Relaxed structures: ScAlO3

In ScAlO3, every Al atom was replaced by Ga, In or Bi. Each began in the structure of ScAlO3, and the atoms and the lattice relaxed within its symmetry.

ScBiO3 (Cm), relaxed in PBEsol (VASP):
{"group": "Cm", "cell": {"a": 13.219, "b": 3.309, "c": 7.042, "beta": 116.64}, "sites": [["Bi", "2a", 0.3685, 0, 0.7329], ["Bi", "2a", 0.3811, 0.5, 0.218], ["O", "2a", 0.0384, 0.5, 0.742], ["O", "2a", 0.1512, 0, 0.5024], ["O", "2a", 0.1964, 0, 0.1443], ["O", "2a", 0.267, 0.5, 0.8847], ["O", "2a", 0.3289, 0.5, 0.5089], ["O", "2a", 0.4751, 0, 0.1498], ["Sc", "2a", 0.1407, 0, 0.8049], ["Sc", "2a", 0.1526, 0.5, 0.3121]]}

ScGaO3 (Cm), held on the lattice of ScAlO3, relaxed in PBEsol (VASP):
{"group": "Cm", "cell": {"a": 12.515, "b": 3.11, "c": 5.913, "beta": 104.86}, "sites": [["Ga", "2a", 0.0961, 0, 0.7961], ["Ga", "2a", 0.1594, 0.5, 0.3106], ["O", "2a", 0.0032, 0.5, 0.2373], ["O", "2a", 0.0103, 0.5, 0.7414], ["O", "2a", 0.1647, 0, 0.5513], ["O", "2a", 0.1697, 0, 0.1092], ["O", "2a", 0.3202, 0.5, 0.444], ["O", "2a", 0.3256, 0.5, 0.8977], ["Sc", "2a", 0.3399, 0, 0.6942], ["Sc", "2a", 0.4108, 0.5, 0.2182]]}
